Relaxed structures: CuSnO2

In a sheet of CuSnO2, every Cu atom was replaced by Zn or Cd. Each began in the structure of CuSnO2, and the atoms and the in-plane lattice relaxed within its symmetry.

A sheet of ZnSnO2, relaxed in PBE (VASP):
4
Lattice="3.9349 0 0 0 3.9349 0 0 0 14.5575" pbc="T T F"
Zn 1.967 1.967 6.445
O 1.967 0 6.899
O 0 1.967 6.899
Sn 0 0 8.027

A sheet of CdSnO2, relaxed in PBE (VASP):
4
Lattice="4.1627 0 0 0 4.1627 0 0 0 14.6637" pbc="T T F"
Cd 2.081 2.081 6.309
O 2.081 0 7.033
O 0 2.081 7.033
Sn 0 0 8.051
